Relaxed structures: ZnO

In ZnO, a fraction x of the Zn atoms was replaced by Mn. Every composition used one cell of 8 atoms with 4 of these sites, and the atoms and the lattice relaxed.

ZnO (F-43m), relaxed in MS1 (VASP):
{"group": "F-43m", "cell": {"a": 4.593}, "sites": [["O", "4d", 0.25, 0.25, 0.75], ["Zn", "4a", 0, 0, 0]]}

ZnO (F-43m), relaxed in vdW-DF-cx (SIESTA):
{"group": "F-43m", "cell": {"a": 4.566}, "sites": [["O", "4d", 0.25, 0.25, 0.75], ["Zn", "4a", 0, 0, 0]]}

MnZn3O4 (P-43m), spin-polarized, relaxed in PBEsol (our DFT code):
{"group": "P-43m", "cell": {"a": 4.581}, "sites": [["Mn", "1a", 0, 0, 0], ["O", "4e", 0.2538, 0.2538, 0.7462], ["Zn", "3c", 0, 0.5, 0.5]]}

MnZn3O4 (P-43m), spin-polarized, relaxed in LDA (VASP):
{"group": "P-43m", "cell": {"a": 4.533}, "sites": [["Mn", "1a", 0, 0, 0], ["O", "4e", 0.2534, 0.2534, 0.7466], ["Zn", "3c", 0, 0.5, 0.5]]}

MnZn3O4 (P-43m), spin-polarized, relaxed in r2SCAN+rVV10 (our DFT code):
{"group": "P-43m", "cell": {"a": 4.581}, "sites": [["Mn", "1a", 0, 0, 0], ["O", "4e", 0.2555, 0.2555, 0.7445], ["Zn", "3c", 0, 0.5, 0.5]]}

MnZn3O4 (P-43m), spin-polarized, relaxed in HISS (our DFT code):
{"group": "P-43m", "cell": {"a": 4.591}, "sites": [["Mn", "1a", 0, 0, 0], ["O", "4e", 0.2565, 0.2565, 0.7435], ["Zn", "3c", 0, 0.5, 0.5]]}

MnZn3O4 (P-43m), spin-polarized, relaxed in HSE06 (our DFT code):
{"group": "P-43m", "cell": {"a": 4.615}, "sites": [["Mn", "1a", 0, 0, 0], ["O", "4e", 0.2556, 0.2556, 0.7444], ["Zn", "3c", 0, 0.5, 0.5]]}

MnZnO2 (P-4m2), spin-polarized, relaxed in r2SCAN (our DFT code):
{"group": "P-4m2", "cell": {"a": 3.29, "c": 4.636}, "sites": [["Mn", "1a", 0, 0, 0], ["O", "2g", 0, 0.5, 0.7382], ["Zn", "1c", 0.5, 0.5, 0.5]]}

MnZnO2 (P-4m2), spin-polarized, relaxed in PBEsol (our DFT code):
{"group": "P-4m2", "cell": {"a": 3.273, "c": 4.611}, "sites": [["Mn", "1a", 0, 0, 0], ["O", "2g", 0, 0.5, 0.7416], ["Zn", "1c", 0.5, 0.5, 0.5]]}

MnZnO2 (P-4m2), spin-polarized, relaxed in LDA (VASP):
{"group": "P-4m2", "cell": {"a": 3.234, "c": 4.571}, "sites": [["Mn", "1a", 0, 0, 0], ["O", "2g", 0, 0.5, 0.742], ["Zn", "1c", 0.5, 0.5, 0.5]]}

MnZnO2 (P-4m2), spin-polarized, relaxed in MS1 (VASP):
{"group": "P-4m2", "cell": {"a": 3.306, "c": 4.665}, "sites": [["Mn", "1a", 0, 0, 0], ["O", "2g", 0, 0.5, 0.7408], ["Zn", "1c", 0.5, 0.5, 0.5]]}

MnZnO2 (P-4m2), spin-polarized, relaxed in r2SCAN+rVV10 (our DFT code):
{"group": "P-4m2", "cell": {"a": 3.28, "c": 4.619}, "sites": [["Mn", "1a", 0, 0, 0], ["O", "2g", 0, 0.5, 0.7382], ["Zn", "1c", 0.5, 0.5, 0.5]]}

MnZnO2 (P-4m2), spin-polarized, relaxed in HISS (our DFT code):
{"group": "P-4m2", "cell": {"a": 3.292, "c": 4.633}, "sites": [["Mn", "1a", 0, 0, 0], ["O", "2g", 0, 0.5, 0.7365], ["Zn", "1c", 0.5, 0.5, 0.5]]}

MnZnO2 (P-4m2), spin-polarized, relaxed in HSE06 (our DFT code):
{"group": "P-4m2", "cell": {"a": 3.305, "c": 4.649}, "sites": [["Mn", "1a", 0, 0, 0], ["O", "2g", 0, 0.5, 0.7382], ["Zn", "1c", 0.5, 0.5, 0.5]]}

MnZnO2 (P-4m2), spin-polarized, relaxed in vdW-DF-cx (SIESTA):
{"group": "P-4m2", "cell": {"a": 3.302, "c": 4.581}, "sites": [["Mn", "1a", 0, 0, 0], ["O", "2g", 0, 0.5, 0.742], ["Zn", "1c", 0.5, 0.5, 0.5]]}

Mn3ZnO4 (P-43m), spin-polarized, not the ground state, relaxed in PBEsol (our DFT code):
{"group": "P-43m", "cell": {"a": 4.675}, "sites": [["Mn", "3d", 0, 0, 0.5], ["O", "4e", 0.2549, 0.2549, 0.2549], ["Zn", "1b", 0.5, 0.5, 0.5]]}

Mn3ZnO4 (P-43m), spin-polarized, not the ground state, relaxed in LDA (VASP):
{"group": "P-43m", "cell": {"a": 4.624}, "sites": [["Mn", "3d", 0, 0, 0.5], ["O", "4e", 0.2548, 0.2548, 0.2548], ["Zn", "1b", 0.5, 0.5, 0.5]]}

Mn3ZnO4 (P-43m), spin-polarized, not the ground state, relaxed in r2SCAN+rVV10 (our DFT code):
{"group": "P-43m", "cell": {"a": 4.69}, "sites": [["Mn", "3d", 0, 0, 0.5], ["O", "4e", 0.2563, 0.2563, 0.2563], ["Zn", "1b", 0.5, 0.5, 0.5]]}

Mn3ZnO4 (P-43m), spin-polarized, not the ground state, relaxed in HISS (our DFT code):
{"group": "P-43m", "cell": {"a": 4.711}, "sites": [["Mn", "3d", 0, 0, 0.5], ["O", "4e", 0.257, 0.257, 0.257], ["Zn", "1b", 0.5, 0.5, 0.5]]}

Mn3ZnO4 (P-43m), spin-polarized, not the ground state, relaxed in HSE06 (our DFT code):
{"group": "P-43m", "cell": {"a": 4.723}, "sites": [["Mn", "3d", 0, 0, 0.5], ["O", "4e", 0.2562, 0.2562, 0.2562], ["Zn", "1b", 0.5, 0.5, 0.5]]}

MnO (F-43m), spin-polarized, relaxed in r2SCAN (our DFT code):
{"group": "F-43m", "cell": {"a": 4.769}, "sites": [["Mn", "4a", 0, 0, 0], ["O", "4d", 0.25, 0.25, 0.75]]}

MnO (F-43m), spin-polarized, relaxed in PBEsol (our DFT code):
{"group": "F-43m", "cell": {"a": 4.715}, "sites": [["Mn", "4a", 0, 0, 0], ["O", "4d", 0.25, 0.25, 0.75]]}

MnO (F-43m), spin-polarized, relaxed in LDA (VASP):
{"group": "F-43m", "cell": {"a": 4.501}, "sites": [["Mn", "4a", 0, 0, 0], ["O", "4d", 0.25, 0.25, 0.75]]}

MnO (F-43m), spin-polarized, relaxed in MS1 (VASP):
{"group": "F-43m", "cell": {"a": 4.777}, "sites": [["Mn", "4a", 0, 0, 0], ["O", "4d", 0.25, 0.25, 0.75]]}

MnO (F-43m), spin-polarized, relaxed in r2SCAN+rVV10 (our DFT code):
{"group": "F-43m", "cell": {"a": 4.755}, "sites": [["Mn", "4a", 0, 0, 0], ["O", "4d", 0.25, 0.25, 0.75]]}

MnO (F-43m), spin-polarized, relaxed in HISS (our DFT code):
{"group": "F-43m", "cell": {"a": 4.779}, "sites": [["Mn", "4a", 0, 0, 0], ["O", "4d", 0.25, 0.25, 0.75]]}

MnO (F-43m), spin-polarized, relaxed in HSE06 (our DFT code):
{"group": "F-43m", "cell": {"a": 4.785}, "sites": [["Mn", "4a", 0, 0, 0], ["O", "4d", 0.25, 0.25, 0.75]]}
